Relaxed structures: Hf2Ti3CN4

In Hf2Ti3CN4, one N atom in 20 (site 2 of 4) was replaced by O or P. All runs used one cell of 50 atoms, in which the atoms and the lattice relaxed.

Hf2Ti3CN4 (I4mm), relaxed in r2SCAN+D3(BJ):
{"group": "I4mm", "cell": {"a": 3.092, "c": 21.925}, "sites": [["C", "2a", 0, 0, 0.3047], ["Hf", "2a", 0, 0, 0.2052], ["Hf", "2a", 0, 0, 0.5944], ["N", "2a", 0, 0, 0.0972], ["N", "2a", 0, 0, 0.4962], ["N", "2a", 0, 0, 0.7004], ["N", "2a", 0, 0, 0.9007], ["Ti", "2a", 0, 0, 0.4003], ["Ti", "2a", 0, 0, 0.8072], ["Ti", "2a", 0, 0, 0.9937]]}

O substituting for N (site 2 of 4) in Hf2Ti3CN4 (I4mm), 1 in 20, relaxed in r2SCAN:
{"group": "I4", "cell": {"a": 6.938, "c": 22.048}, "sites": [["C", "2a", 0, 0, 0.5048], ["C", "8c", 0.0993, 0.2983, 0.0045], ["Hf", "2a", 0, 0, 0.4053], ["Hf", "2a", 0, 0, 0.7901], ["Hf", "8c", 0.1001, 0.3004, 0.2943], ["Hf", "8c", 0.105, 0.3064, 0.9055], ["N", "2a", 0, 0, 0.1011], ["N", "2a", 0, 0, 0.2971], ["N", "2a", 0, 0, 0.6954], ["N", "8c", 0.0993, 0.2985, 0.7975], ["N", "8c", 0.1005, 0.3005, 0.6008], ["N", "8c", 0.1009, 0.3023, 0.4006], ["N", "8c", 0.1011, 0.3002, 0.1963], ["O", "2a", 0, 0, 0.8974], ["Ti", "2a", 0, 0, 0.0118], ["Ti", "2a", 0, 0, 0.1929], ["Ti", "2a", 0, 0, 0.6004], ["Ti", "8c", 0.0997, 0.3, 0.5073], ["Ti", "8c", 0.1027, 0.3034, 0.1004], ["Ti", "8c", 0.1033, 0.3036, 0.6937]]}

O substituting for N (site 2 of 4) in Hf2Ti3CN4 (I4mm), 1 in 20, relaxed in PBEsol:
{"group": "I4", "cell": {"a": 6.896, "c": 21.868}, "sites": [["C", "2a", 0, 0, 0.1048], ["C", "8c", 0.0993, 0.2985, 0.6046], ["Hf", "2a", 0, 0, 0.0044], ["Hf", "2a", 0, 0, 0.3908], ["Hf", "8c", 0.1001, 0.3003, 0.8949], ["Hf", "8c", 0.1046, 0.3059, 0.5046], ["N", "2a", 0, 0, 0.2952], ["N", "2a", 0, 0, 0.701], ["N", "2a", 0, 0, 0.8967], ["N", "8c", 0.0993, 0.2986, 0.3971], ["N", "8c", 0.1004, 0.3005, 0.2008], ["N", "8c", 0.1007, 0.3, 0.7962], ["N", "8c", 0.1007, 0.302, 0.0014], ["O", "2a", 0, 0, 0.4989], ["Ti", "2a", 0, 0, 0.2005], ["Ti", "2a", 0, 0, 0.6108], ["Ti", "2a", 0, 0, 0.7936], ["Ti", "8c", 0.1, 0.3001, 0.1064], ["Ti", "8c", 0.1023, 0.3028, 0.2943], ["Ti", "8c", 0.1025, 0.3031, 0.7005]]}

O substituting for N (site 2 of 4) in Hf2Ti3CN4 (I4mm), 1 in 20, relaxed in r2SCAN+D3(BJ):
{"group": "I4", "cell": {"a": 6.913, "c": 21.952}, "sites": [["C", "2a", 0, 0, 0.5048], ["C", "8c", 0.0993, 0.2983, 0.0045], ["Hf", "2a", 0, 0, 0.4051], ["Hf", "2a", 0, 0, 0.7903], ["Hf", "8c", 0.1, 0.3004, 0.2944], ["Hf", "8c", 0.1049, 0.3062, 0.9053], ["N", "2a", 0, 0, 0.1011], ["N", "2a", 0, 0, 0.2971], ["N", "2a", 0, 0, 0.6953], ["N", "8c", 0.0993, 0.2985, 0.7975], ["N", "8c", 0.1005, 0.3005, 0.6008], ["N", "8c", 0.1009, 0.3022, 0.4008], ["N", "8c", 0.1011, 0.3002, 0.1963], ["O", "2a", 0, 0, 0.8977], ["Ti", "2a", 0, 0, 0.0114], ["Ti", "2a", 0, 0, 0.1931], ["Ti", "2a", 0, 0, 0.6004], ["Ti", "8c", 0.0998, 0.3, 0.507], ["Ti", "8c", 0.1026, 0.3033, 0.1003], ["Ti", "8c", 0.1031, 0.3034, 0.694]]}

P substituting for N (site 2 of 4) in Hf2Ti3CN4 (I4mm), 1 in 20, relaxed in r2SCAN:
{"group": "I4", "cell": {"a": 7.007, "c": 22.161}, "sites": [["C", "2a", 0, 0, 0.1051], ["C", "8c", 0.1007, 0.3024, 0.6057], ["Hf", "2a", 0, 0, 0.0056], ["Hf", "2a", 0, 0, 0.3894], ["Hf", "8c", 0.1013, 0.3002, 0.8933], ["Hf", "8c", 0.1072, 0.3175, 0.5066], ["N", "2a", 0, 0, 0.2942], ["N", "2a", 0, 0, 0.7022], ["N", "2a", 0, 0, 0.8969], ["N", "8c", 0.1002, 0.3021, 0.3951], ["N", "8c", 0.1007, 0.3003, 0.2009], ["N", "8c", 0.1009, 0.3004, 0.7961], ["N", "8c", 0.1041, 0.2954, 0], ["P", "2a", 0, 0, 0.5018], ["Ti", "2a", 0, 0, 0.2005], ["Ti", "2a", 0, 0, 0.6106], ["Ti", "2a", 0, 0, 0.7932], ["Ti", "8c", 0.1001, 0.2987, 0.1091], ["Ti", "8c", 0.101, 0.3013, 0.7006], ["Ti", "8c", 0.1033, 0.3037, 0.2927]]}

P substituting for N (site 2 of 4) in Hf2Ti3CN4 (I4mm), 1 in 20, relaxed in PBEsol:
{"group": "I4", "cell": {"a": 6.963, "c": 21.969}, "sites": [["C", "2a", 0, 0, 0.1051], ["C", "8c", 0.1005, 0.3021, 0.6056], ["Hf", "2a", 0, 0, 0.0046], ["Hf", "2a", 0, 0, 0.39], ["Hf", "8c", 0.1012, 0.3, 0.8939], ["Hf", "8c", 0.1071, 0.3182, 0.5053], ["N", "2a", 0, 0, 0.294], ["N", "2a", 0, 0, 0.7024], ["N", "2a", 0, 0, 0.8968], ["N", "8c", 0.1, 0.3017, 0.3952], ["N", "8c", 0.1006, 0.3003, 0.2008], ["N", "8c", 0.1008, 0.3004, 0.796], ["N", "8c", 0.1051, 0.2957, 0.0009], ["P", "2a", 0, 0, 0.5026], ["Ti", "2a", 0, 0, 0.2004], ["Ti", "2a", 0, 0, 0.6107], ["Ti", "2a", 0, 0, 0.7941], ["Ti", "8c", 0.1002, 0.2988, 0.108], ["Ti", "8c", 0.1013, 0.3017, 0.7007], ["Ti", "8c", 0.1022, 0.3029, 0.2934]]}

P substituting for N (site 2 of 4) in Hf2Ti3CN4 (I4mm), 1 in 20, relaxed in r2SCAN+D3(BJ):
{"group": "I4", "cell": {"a": 6.981, "c": 22.058}, "sites": [["C", "2a", 0, 0, 0.105], ["C", "8c", 0.1007, 0.3023, 0.6056], ["Hf", "2a", 0, 0, 0.0054], ["Hf", "2a", 0, 0, 0.3897], ["Hf", "8c", 0.1013, 0.3001, 0.8936], ["Hf", "8c", 0.1069, 0.3175, 0.5062], ["N", "2a", 0, 0, 0.2942], ["N", "2a", 0, 0, 0.7023], ["N", "2a", 0, 0, 0.8969], ["N", "8c", 0.1002, 0.3021, 0.3952], ["N", "8c", 0.1006, 0.3002, 0.2009], ["N", "8c", 0.1009, 0.3004, 0.7961], ["N", "8c", 0.1043, 0.2954, 0.0001], ["P", "2a", 0, 0, 0.502], ["Ti", "2a", 0, 0, 0.2004], ["Ti", "2a", 0, 0, 0.6105], ["Ti", "2a", 0, 0, 0.7936], ["Ti", "8c", 0.1002, 0.2988, 0.1087], ["Ti", "8c", 0.101, 0.3014, 0.7005], ["Ti", "8c", 0.1029, 0.3033, 0.2929]]}
